Computed properties of Hf4PtCo (P4/mmm)

Hf4PtCo was built from Hf4PtPd (P4/mmm) by replacing Pd by Co.

How was it computed?
Structure relaxed by r2SCAN in our DFT code. Relaxed separately: the hybrid HSE06 (our DFT code), PBEsol (our DFT code) and the machine-learned potential MACE-MPA-0.

Computing times, on virtual CPUs of a shared AMD EPYC server
Method | k-points | One run
r2SCAN (our DFT code) | 11×11×4 | 1.9 min on 1 CPU
PBEsol (our DFT code) | 11×11×4 | 62 s on 1 CPU
r2SCAN+SOC (VASP) | 11×11×4 | not given
rMS-RPBEl (VASP) | 11×11×4 | not given
r2SCAN (our DFT code, second run) | 11×11×4 | 86 s on 1 CPU
HSE06 (our DFT code) | 9×9×3 | 53 s on 8 CPUs
MACE-MPA-0 | n/a | under 1 s on 1 CPU
PBEsol+DMFT (w2dynamics) | 12×12×4 | not given
One run is the wall time to compute the 6-atom cell from scratch, at fixed geometry with those k-points, plus any analysis of its bands, orbitals and charges, which differs between methods. DMFT's k-points and times are for primitive cells, which can have fewer atoms, and one run covers its bands and all the iterations of its loop.

r2SCAN tends to overstate a metal's moments. HSE06 tends to make a metal's bands too wide and its moments too large, so a GGA is often nearer to measurement. The density of states is a broadened average over interpolated bands, and can be 20% or more from the value at the Fermi level itself. Bulk Hf4PtCo was computed with parallel spins. At its relaxed geometry under PBEsol, one antiparallel start ends within 15 meV per magnetic atom, so the true order is left open. That test may not hold for r2SCAN, which finds much larger moments.

What does the calculation predict?
Property | r2SCAN | HSE06 | PBEsol | MACE-MPA-0
Formation energy (eV/atom) | −0.508 | −0.568 | −0.481 | −0.500
Spin moment per atom (μB) | 0.14 | 0.21 | 0.08 | n/a
Volume per atom (Å³) | 18.60 | 19.02 | 17.99 | 18.67
Bulk modulus (GPa) | n/a | 135 | 153 | 138
Density of states at E_F (states/eV per atom) | 0.66 | 0.50 | 0.75 | n/a
Shear modulus (GPa) | n/a | 71 | 59 | 53
Debye temperature from elasticity (K) | n/a | 280 | 253 | 242

It has no band gap in r2SCAN, and the states at the Fermi level are mainly Hf d. It has none in HSE06 either. Dynamical mean-field theory (PBEsol+DMFT in w2dynamics; U = 7.3 eV and J = 0.88 eV on Co d) describes the paramagnet at 600 K. Such results depend on U and J. The paramagnet is a Fermi liquid. It has a mass enhancement of 1.5 and no large unscreened d moment.

What is known of its stability?
At 0 K, r2SCAN finds no imaginary vibration at the zone centre, though MACE-MPA-0 finds a vibration that is very soft or unstable.

Where are the atoms?
The crystal is tetragonal (P4/mmm). Its primitive cell in extended XYZ format, in Å:
6
Lattice="0 2.2943 -2.2943 0 2.2943 2.2943 10.6021 0 0" pbc="T T T"
Co 0 0 0
Hf 3.602 0 0
Hf 7 0 0
Hf 1.575 2.294 0
Hf 9.027 2.294 0
Pt 5.301 2.294 0